Relaxed structures: CoNi3Al4

The amount of Cd in CoNi3Al4 was varied, by putting it in place of one Al atom (site 1 of 3) in cells of 32 and 16 atoms. In each cell the atoms and the lattice relaxed.

CoNi3Al4 (Fmmm), spin-polarized, relaxed in PBE (VASP):
{"group": "Fmmm", "cell": {"a": 5.747, "b": 8.169, "c": 16.357}, "sites": [["Al", "8d", 0.25, 0, 0.25], ["Al", "8g", 0.2463, 0, 0], ["Al", "16j", 0.25, 0.25, 0.1248], ["Co", "8i", 0, 0, 0.1271], ["Ni", "8c", 0, 0.25, 0.25], ["Ni", "8h", 0, 0.248, 0], ["Ni", "8i", 0, 0, 0.3769]]}

Cd substituting for Al (site 1 of 3) in CoNi3Al4 (Fmmm), 6.25% Cd, spin-polarized, relaxed in PBE (VASP):
{"group": "C2/m", "cell": {"a": 16.474, "b": 8.226, "c": 5.776, "beta": 90.12}, "sites": [["Al", "2a", 0, 0, 0], ["Al", "2c", 0, 0, 0.5], ["Al", "2d", 0, 0.5, 0.5], ["Al", "4i", 0.2471, 0, 0.4962], ["Al", "4i", 0.2486, 0, 0.0041], ["Al", "8j", 0.1252, 0.2501, 0.9999], ["Al", "8j", 0.1257, 0.2495, 0.4989], ["Cd", "2b", 0, 0.5, 0], ["Co", "4i", 0.1229, 0, 0.2485], ["Co", "4i", 0.1292, 0.5, 0.7396], ["Ni", "4i", 0.1263, 0, 0.7514], ["Ni", "4i", 0.1335, 0.5, 0.2574], ["Ni", "8j", 0.0004, 0.2405, 0.7403], ["Ni", "8j", 0.2499, 0.2482, 0.2489]]}

Cd substituting for Al (site 1 of 3) in CoNi3Al4 (Fmmm), 12.5% Cd, spin-polarized, relaxed in PBE (VASP):
{"group": "C2/m", "cell": {"a": 5.829, "b": 8.28, "c": 8.747, "beta": 109.25}, "sites": [["Al", "2c", 0, 0, 0.5], ["Al", "4i", 0.2472, 0, 0.0034], ["Al", "8j", 0.1268, 0.2508, 0.7518], ["Cd", "2d", 0, 0.5, 0.5], ["Co", "4i", 0.1091, 0, 0.2429], ["Ni", "4f", 0.25, 0.25, 0.5], ["Ni", "4g", 0, 0.2483, 0], ["Ni", "4i", 0.1273, 0.5, 0.235]]}
